Relaxed structures: PdNiIn3

Films of PdNiIn3 were cut with (10-10) or (11-20) faces. Each has the bulk's composition, and bare surfaces. The in-plane lattice was held at the bulk's, and all atoms relaxed.

PdNiIn3 (P-3m1), relaxed in r2SCAN+rVV10:
{"group": "P-3m1", "cell": {"a": 4.447, "c": 10.831}, "sites": [["In", "1a", 0, 0, 0], ["In", "1b", 0, 0, 0.5], ["In", "2d", "1/3", "2/3", 0.3315], ["In", "2d", "1/3", "2/3", 0.8136], ["Ni", "2d", "1/3", "2/3", 0.5693], ["Pd", "2d", "1/3", "2/3", 0.0781]]}

The (10-10) surface of PdNiIn3 (P-3m1), 11.5 Å film, relaxed in r2SCAN+rVV10:
30
Lattice="4.447 0 0 0 10.8302 0 0 0 23.2662" pbc="T T F"
In 0 3.569 6.459
In 0 8.704 6.454
Pd 0 0.862 6.568
Ni 0 6.153 6.844
In 2.223 10.781 7.583
In 2.223 5.512 7.765
Pd 0 10.008 9.046
In 0 2.011 9.056
Ni 0 4.676 9.094
In 0 7.272 9.205
Pd 2.223 0.827 10.295
In 2.223 3.594 10.285
Ni 2.223 6.192 10.424
In 2.223 8.853 10.362
In 0 0 11.633
In 0 5.415 11.633
Ni 2.223 4.638 12.842
In 2.223 1.977 12.904
In 2.223 7.236 12.982
Pd 2.223 10.003 12.971
In 0 3.558 14.062
Pd 0 0.822 14.22
Ni 0 6.154 14.172
In 0 8.82 14.211
In 2.223 5.318 15.501
In 2.223 0.05 15.684
Ni 0 4.678 16.422
Pd 0 9.969 16.699
In 0 2.126 16.812
In 0 7.261 16.807

The (11-20) surface of PdNiIn3 (P-3m1), 8.9 Å film, relaxed in r2SCAN:
40
Lattice="10.8713 0 0 0 7.7421 0 0 0 19.6681" pbc="T T F"
In 0 3.871 6.24
In 7.242 1.183 6.417
In 1.999 1.302 6.382
In 5.436 3.871 6.446
In 8.872 6.44 6.382
In 3.629 6.559 6.417
Pd 10.044 1.287 6.509
Pd 0.827 6.455 6.509
Ni 4.69 1.33 6.721
Ni 6.182 6.413 6.721
In 8.849 2.571 8.635
In 2.022 5.171 8.635
In 0 0 8.705
Pd 0.829 2.616 8.722
In 3.562 2.588 8.725
Ni 6.19 2.578 8.736
Pd 10.042 5.127 8.722
Ni 4.682 5.164 8.736
In 7.309 5.154 8.725
In 5.436 0 8.795
Ni 4.682 1.293 10.932
In 7.309 1.283 10.943
Pd 10.042 1.256 10.946
In 5.436 3.871 10.873
Ni 6.19 6.449 10.932
Pd 0.829 6.487 10.946
In 3.562 6.459 10.943
In 2.022 1.3 11.033
In 0 3.871 10.964
In 8.849 6.442 11.033
Ni 6.182 2.541 12.947
Ni 4.69 5.201 12.947
In 5.436 0 13.223
Pd 0.827 2.584 13.159
Pd 10.044 5.158 13.159
In 8.872 2.569 13.286
In 3.629 2.688 13.251
In 7.242 5.054 13.251
In 1.999 5.173 13.286
In 0 0 13.428

The (11-20) surface of PdNiIn3 (P-3m1), 8.9 Å film, relaxed in PBEsol:
40
Lattice="10.8077 0 0 0 7.6997 0 0 0 19.6681" pbc="T T F"
In 0 3.85 6.259
In 7.207 1.181 6.438
In 1.986 1.293 6.401
In 8.821 6.406 6.401
In 3.6 6.519 6.438
Pd 9.993 1.275 6.524
In 5.404 3.85 6.46
Pd 0.815 6.424 6.524
Ni 4.661 1.318 6.735
Ni 6.147 6.382 6.735
In 8.799 2.555 8.644
In 2.009 5.144 8.644
In 0 0 8.716
Pd 0.815 2.601 8.718
In 3.536 2.574 8.733
Ni 6.151 2.564 8.737
Ni 4.657 5.135 8.737
In 7.272 5.126 8.733
Pd 9.992 5.099 8.718
In 5.404 0 8.802
Pd 9.992 1.249 10.95
Ni 4.657 1.286 10.931
In 7.272 1.276 10.935
In 5.404 3.85 10.866
In 3.536 6.423 10.935
Ni 6.151 6.414 10.931
Pd 0.815 6.45 10.95
In 2.009 1.294 11.024
In 0 3.85 10.952
In 8.799 6.405 11.024
Ni 6.147 2.532 12.933
Ni 4.661 5.168 12.933
Pd 0.815 2.574 13.145
Pd 9.993 5.125 13.145
In 5.404 0 13.208
In 3.6 2.669 13.23
In 7.207 5.031 13.23
In 8.821 2.556 13.267
In 1.986 5.143 13.267
In 0 0 13.409

The (11-20) surface of PdNiIn3 (P-3m1), 8.9 Å film, relaxed in r2SCAN+rVV10:
40
Lattice="10.8302 0 0 0 7.7024 0 0 0 19.6681" pbc="T T F"
In 0 3.851 6.252
In 7.219 1.183 6.432
In 1.995 1.302 6.395
In 8.835 6.401 6.395
In 3.611 6.519 6.432
Pd 10.007 1.277 6.52
In 5.415 3.851 6.453
Pd 0.823 6.425 6.52
Ni 4.671 1.319 6.729
Ni 6.16 6.384 6.729
In 8.816 2.555 8.644
In 2.014 5.147 8.644
In 0 0 8.71
Pd 0.825 2.602 8.723
In 3.549 2.575 8.731
Ni 6.168 2.566 8.737
Ni 4.662 5.136 8.737
In 7.281 5.128 8.731
Pd 10.005 5.1 8.723
In 5.415 0 8.799
Pd 10.005 1.249 10.946
Ni 4.662 1.285 10.931
In 7.281 1.276 10.937
In 5.415 3.851 10.869
In 3.549 6.426 10.937
Ni 6.168 6.418 10.931
Pd 0.825 6.454 10.946
In 2.014 1.296 11.024
In 0 3.851 10.958
In 8.816 6.406 11.024
Ni 6.16 2.533 12.94
Ni 4.671 5.17 12.94
Pd 0.823 2.574 13.149
Pd 10.007 5.129 13.149
In 5.415 0 13.215
In 3.611 2.668 13.236
In 7.219 5.035 13.236
In 8.835 2.55 13.273
In 1.995 5.153 13.273
In 0 0 13.416
